Relaxed structures: Cd2Zn2S3Se

In Cd2Zn2S3Se, a fraction x of the Se atoms was replaced by Te. Every composition used one cell of 16 atoms with 2 of these sites, and the atoms and the lattice relaxed.

Cd2Zn2S3Se (Pmm2), relaxed in PBE (VASP):
{"group": "Pmm2", "cell": {"a": 4.038, "b": 4.062, "c": 11.628}, "sites": [["Cd", "1b", 0, 0.5, 0.51], ["Cd", "1b", 0, 0.5, 0.9967], ["S", "1a", 0, 0, 0.1306], ["S", "1a", 0, 0, 0.6438], ["S", "1d", 0.5, 0.5, 0.862], ["Se", "1d", 0.5, 0.5, 0.3626], ["Zn", "1c", 0.5, 0, 0.2407], ["Zn", "1c", 0.5, 0, 0.7534]]}
